Crystal record: LaAu3As2 (P-1)

The starting structure is a calculated one from the Alexandria database (agm005876284).

Method
Structure relaxed by PBEsol in our DFT code. Also run on that structure: the hybrid HSE06 (our DFT code) and r2SCAN (VASP). Relaxed separately: the machine-learned potential PET-OMAD-S.

Computing times, on virtual CPUs of a shared AMD EPYC server
Method | k-points | One run
PBEsol (our DFT code) | 7×4×4 | 88 s on 1 CPU
r2SCAN (VASP) | 7×4×4 | not given
MS1 (VASP) | 7×4×4 | not given
HSEsol (our DFT code) | 7×4×4 | 98 s on 8 CPUs
HSE06 (our DFT code) | 7×4×4 | 85 s on 8 CPUs
PET-OMAD-S | n/a | under 1 s on 1 CPU
One run is the wall time to compute the 12-atom cell from scratch, at fixed geometry with those k-points, plus any analysis of its bands, orbitals and charges, which differs between methods.

The relaxed crystal lies within 0.1 Å of the higher symmetry C2/m. In a test of crystals so near a higher symmetry, about one in twenty had stopped over 1 meV per atom short of its minimum. PBEsol: This metal's shear constants change too much with the k-mesh or smearing to give. HSE06 tends to make a metal's bands too wide and its moments too large, so a GGA is often nearer to measurement. The density of states is a broadened average over interpolated bands, and can be 20% or more from the value at the Fermi level itself.

Properties
Property | Method and value
Formation energy (eV/atom) | PBEsol gives −0.493, PET-OMAD-S gives −0.491
Volume per atom (Å³) | PBEsol gives 20.82, PET-OMAD-S gives 20.94
Bulk modulus (GPa) | PBEsol gives 80, PET-OMAD-S gives 78
Density of states within 0.4 eV of E_F (states/eV per atom) | PBEsol gives 0.22, HSE06 gives 0.11, r2SCAN gives 0.17
Highest phonon at Γ (cm⁻¹) | PBEsol gives 203, PET-OMAD-S gives 202

It has no band gap in PBEsol. It has none in HSEsol or HSE06 either.

Stability
At 0 K, PBEsol finds no imaginary vibration at the zone centre.

Structure
{"space_group": "P-1 (No. 2)", "abc_angstrom": [4.408, 7.782, 8.347], "angles": [114.29, 105.15, 90.3], "sites": [["As", "2i", 0.2158, 0.6834, 0.4271], ["As", "2i", 0.5069, 0.2044, 0.0121], ["La", "2i", 0.1394, 0.2423, 0.2807], ["Au", "2i", 0.0676, 0.7729, 0.1392], ["Au", "2i", 0.3145, 0.0339, 0.6288], ["Au", "2i", 0.6248, 0.5542, 0.2459]]}